Relaxed structures: In2GaAlP4

Biaxial strain was applied to In2GaAlP4 in the (001) plane. Positive strain is tensile. Indices refer to the conventional cell of the ordered crystal (Cm). The atoms and the rest of the lattice relaxed, so that the only stress is the imposed one.

In2GaAlP4 (Cm), -1% biaxial strain in the (001) plane, relaxed in r2SCAN:
{"group": "Cm", "cell": {"a": 13.172, "b": 3.969, "c": 7.022, "beta": 99.38}, "sites": [["Al", "2a", 0.0031, 0, 0.0047], ["Ga", "2a", 0.248, 0.5, 0.2447], ["In", "2a", 0.2524, 0, 0.7552], ["In", "2a", 0.4978, 0, 0.4921], ["P", "2a", 0.0577, 0, 0.7019], ["P", "2a", 0.0664, 0.5, 0.1724], ["P", "2a", 0.3028, 0, 0.4199], ["P", "2a", 0.3217, 0.5, 0.959]]}

In2GaAlP4 (Cm), -1% biaxial strain in the (001) plane, relaxed in PBEsol:
{"group": "Cm", "cell": {"a": 13.13, "b": 3.958, "c": 6.994, "beta": 99.41}, "sites": [["Al", "2a", 0.003, 0, 0.0048], ["Ga", "2a", 0.2481, 0.5, 0.2452], ["In", "2a", 0.2524, 0, 0.7551], ["In", "2a", 0.4978, 0, 0.4919], ["P", "2a", 0.0578, 0, 0.7012], ["P", "2a", 0.0665, 0.5, 0.1728], ["P", "2a", 0.3029, 0, 0.4202], ["P", "2a", 0.3213, 0.5, 0.9588]]}

In2GaAlP4 (Cm), -2% biaxial strain in the (001) plane, relaxed in r2SCAN:
{"group": "Cm", "cell": {"a": 13.039, "b": 3.929, "c": 7.07, "beta": 98.89}, "sites": [["Al", "2a", 0.0032, 0, 0.0043], ["Ga", "2a", 0.2483, 0.5, 0.2447], ["In", "2a", 0.2528, 0, 0.7547], ["In", "2a", 0.4983, 0, 0.4915], ["P", "2a", 0.0573, 0, 0.7022], ["P", "2a", 0.0662, 0.5, 0.1728], ["P", "2a", 0.3025, 0, 0.4203], ["P", "2a", 0.3214, 0.5, 0.9594]]}

In2GaAlP4 (Cm), -2% biaxial strain in the (001) plane, relaxed in PBEsol:
{"group": "Cm", "cell": {"a": 12.997, "b": 3.918, "c": 7.045, "beta": 98.9}, "sites": [["Al", "2a", 0.0032, 0, 0.0043], ["Ga", "2a", 0.2485, 0.5, 0.2453], ["In", "2a", 0.2528, 0, 0.7547], ["In", "2a", 0.4983, 0, 0.4913], ["P", "2a", 0.0573, 0, 0.7014], ["P", "2a", 0.0663, 0.5, 0.1731], ["P", "2a", 0.3026, 0, 0.4208], ["P", "2a", 0.321, 0.5, 0.9592]]}

In2GaAlP4 (Cm), -3% biaxial strain in the (001) plane, relaxed in r2SCAN:
{"group": "Cm", "cell": {"a": 12.906, "b": 3.889, "c": 7.12, "beta": 98.42}, "sites": [["Al", "2a", 0.0035, 0, 0.0039], ["Ga", "2a", 0.2486, 0.5, 0.2448], ["In", "2a", 0.2532, 0, 0.7542], ["In", "2a", 0.4988, 0, 0.4909], ["P", "2a", 0.0568, 0, 0.7026], ["P", "2a", 0.066, 0.5, 0.173], ["P", "2a", 0.3021, 0, 0.4209], ["P", "2a", 0.321, 0.5, 0.9599]]}

In2GaAlP4 (Cm), -3% biaxial strain in the (001) plane, relaxed in PBEsol:
{"group": "Cm", "cell": {"a": 12.865, "b": 3.878, "c": 7.097, "beta": 98.41}, "sites": [["Al", "2a", 0.0035, 0, 0.0037], ["Ga", "2a", 0.2488, 0.5, 0.2453], ["In", "2a", 0.2531, 0, 0.7542], ["In", "2a", 0.4988, 0, 0.4906], ["P", "2a", 0.0568, 0, 0.7017], ["P", "2a", 0.0661, 0.5, 0.1734], ["P", "2a", 0.3022, 0, 0.4215], ["P", "2a", 0.3206, 0.5, 0.9597]]}

In2GaAlP4 (Cm), -3% biaxial strain in the (001) plane, other dimensions held, relaxed in r2SCAN:
{"group": "Cm", "cell": {"a": 12.906, "b": 3.889, "c": 6.969, "beta": 99.6}, "sites": [["Al", "2a", 0.0032, 0, 0.0041], ["Ga", "2a", 0.2485, 0.5, 0.2451], ["In", "2a", 0.2528, 0, 0.7546], ["In", "2a", 0.4984, 0, 0.49], ["P", "2a", 0.0571, 0, 0.7023], ["P", "2a", 0.0663, 0.5, 0.1723], ["P", "2a", 0.3023, 0, 0.4209], ["P", "2a", 0.3214, 0.5, 0.9608]]}

In2GaAlP4 (Cm), -3% biaxial strain in the (001) plane, other dimensions held, relaxed in PBEsol:
{"group": "Cm", "cell": {"a": 12.864, "b": 3.878, "c": 6.939, "beta": 99.64}, "sites": [["Al", "2a", 0.0032, 0, 0.0039], ["Ga", "2a", 0.2486, 0.5, 0.2458], ["In", "2a", 0.2528, 0, 0.7548], ["In", "2a", 0.4984, 0, 0.4895], ["P", "2a", 0.0572, 0, 0.7013], ["P", "2a", 0.0664, 0.5, 0.1724], ["P", "2a", 0.3024, 0, 0.4215], ["P", "2a", 0.3211, 0.5, 0.9608]]}
